Relaxed structures: Cd2Zn3S4Se

In Cd2Zn3S4Se, every Cd atom was replaced by Mg or Hg. Each began in the structure of Cd2Zn3S4Se, and the atoms and the lattice relaxed within its symmetry.

Cd2Zn3S4Se (R3m), relaxed in r2SCAN:
{"group": "R3m", "cell": {"a": 3.972, "c": 49.257}, "sites": [["Cd", "3a", 0, 0, 0.2686], ["Cd", "3a", 0, 0, 0.8635], ["S", "3a", 0, 0, 0.0533], ["S", "3a", 0, 0, 0.5099], ["S", "3a", 0, 0, 0.7816], ["S", "3a", 0, 0, 0.9147], ["Se", "3a", 0, 0, 0.3221], ["Zn", "3a", 0, 0, 0.0061], ["Zn", "3a", 0, 0, 0.4626], ["Zn", "3a", 0, 0, 0.7343]]}

Cd2Zn3S4Se (R3m), relaxed in PBEsol:
{"group": "R3m", "cell": {"a": 3.944, "c": 48.875}, "sites": [["Cd", "3a", 0, 0, 0.2684], ["Cd", "3a", 0, 0, 0.8635], ["S", "3a", 0, 0, 0.0534], ["S", "3a", 0, 0, 0.51], ["S", "3a", 0, 0, 0.7818], ["S", "3a", 0, 0, 0.9147], ["Se", "3a", 0, 0, 0.3219], ["Zn", "3a", 0, 0, 0.006], ["Zn", "3a", 0, 0, 0.4627], ["Zn", "3a", 0, 0, 0.7343]]}

Cd2Zn3S4Se (R3m), relaxed in r2SCAN+SOC:
{"group": "R3m", "cell": {"a": 3.972, "c": 49.249}, "sites": [["Cd", "3a", 0, 0, 0.2686], ["Cd", "3a", 0, 0, 0.8635], ["S", "3a", 0, 0, 0.0533], ["S", "3a", 0, 0, 0.5099], ["S", "3a", 0, 0, 0.7817], ["S", "3a", 0, 0, 0.9147], ["Se", "3a", 0, 0, 0.3221], ["Zn", "3a", 0, 0, 0.0061], ["Zn", "3a", 0, 0, 0.4626], ["Zn", "3a", 0, 0, 0.7343]]}

Mg2Zn3S4Se (R3m), relaxed in r2SCAN:
{"group": "R3m", "cell": {"a": 3.924, "c": 48.213}, "sites": [["Mg", "3a", 0, 0, 0.266], ["Mg", "3a", 0, 0, 0.8639], ["S", "3a", 0, 0, 0.0529], ["S", "3a", 0, 0, 0.5131], ["S", "3a", 0, 0, 0.7829], ["S", "3a", 0, 0, 0.9147], ["Se", "3a", 0, 0, 0.3195], ["Zn", "3a", 0, 0, 0.0046], ["Zn", "3a", 0, 0, 0.4647], ["Zn", "3a", 0, 0, 0.7344]]}

Mg2Zn3S4Se (R3m), relaxed in PBEsol:
{"group": "R3m", "cell": {"a": 3.904, "c": 48.067}, "sites": [["Mg", "3a", 0, 0, 0.1363], ["Mg", "3a", 0, 0, 0.7338], ["S", "3a", 0, 0, 0.0853], ["S", "3a", 0, 0, 0.2172], ["S", "3a", 0, 0, 0.4873], ["S", "3a", 0, 0, 0.947], ["Se", "3a", 0, 0, 0.6802], ["Zn", "3a", 0, 0, 0.2656], ["Zn", "3a", 0, 0, 0.5356], ["Zn", "3a", 0, 0, 0.9951]]}

Hg2Zn3S4Se (R3m), relaxed in r2SCAN:
{"group": "R3m", "cell": {"a": 3.977, "c": 49.571}, "sites": [["Hg", "3a", 0, 0, 0.2696], ["Hg", "3a", 0, 0, 0.8638], ["S", "3a", 0, 0, 0.0532], ["S", "3a", 0, 0, 0.5089], ["S", "3a", 0, 0, 0.7812], ["S", "3a", 0, 0, 0.9145], ["Se", "3a", 0, 0, 0.3226], ["Zn", "3a", 0, 0, 0.0064], ["Zn", "3a", 0, 0, 0.4621], ["Zn", "3a", 0, 0, 0.7343]]}

Hg2Zn3S4Se (R3m), relaxed in PBEsol:
{"group": "R3m", "cell": {"a": 3.954, "c": 49.14}, "sites": [["Hg", "3a", 0, 0, 0.1362], ["Hg", "3a", 0, 0, 0.7307], ["S", "3a", 0, 0, 0.0855], ["S", "3a", 0, 0, 0.2186], ["S", "3a", 0, 0, 0.4908], ["S", "3a", 0, 0, 0.9467], ["Se", "3a", 0, 0, 0.6775], ["Zn", "3a", 0, 0, 0.2658], ["Zn", "3a", 0, 0, 0.5378], ["Zn", "3a", 0, 0, 0.9937]]}

Hg2Zn3S4Se (R3m), relaxed in r2SCAN+SOC:
{"group": "R3m", "cell": {"a": 3.974, "c": 49.447}, "sites": [["Hg", "3a", 0, 0, 0.1361], ["Hg", "3a", 0, 0, 0.7306], ["S", "3a", 0, 0, 0.0855], ["S", "3a", 0, 0, 0.2187], ["S", "3a", 0, 0, 0.4908], ["S", "3a", 0, 0, 0.9468], ["Se", "3a", 0, 0, 0.6776], ["Zn", "3a", 0, 0, 0.2657], ["Zn", "3a", 0, 0, 0.5377], ["Zn", "3a", 0, 0, 0.9938]]}

Hg2Zn3S4Se (R3m), held on the lattice of Cd2Zn3S4Se, relaxed in r2SCAN:
{"group": "R3m", "cell": {"a": 3.972, "c": 49.258}, "sites": [["Hg", "3a", 0, 0, 0.1362], ["Hg", "3a", 0, 0, 0.7304], ["S", "3a", 0, 0, 0.0855], ["S", "3a", 0, 0, 0.2188], ["S", "3a", 0, 0, 0.4911], ["S", "3a", 0, 0, 0.9467], ["Se", "3a", 0, 0, 0.6773], ["Zn", "3a", 0, 0, 0.2658], ["Zn", "3a", 0, 0, 0.538], ["Zn", "3a", 0, 0, 0.9937]]}

Hg2Zn3S4Se (R3m), held on the lattice of Cd2Zn3S4Se, relaxed in PBEsol:
{"group": "R3m", "cell": {"a": 3.944, "c": 48.875}, "sites": [["Hg", "3a", 0, 0, 0.2694], ["Hg", "3a", 0, 0, 0.8638], ["S", "3a", 0, 0, 0.0534], ["S", "3a", 0, 0, 0.5092], ["S", "3a", 0, 0, 0.7814], ["S", "3a", 0, 0, 0.9145], ["Se", "3a", 0, 0, 0.3225], ["Zn", "3a", 0, 0, 0.0063], ["Zn", "3a", 0, 0, 0.4621], ["Zn", "3a", 0, 0, 0.7342]]}
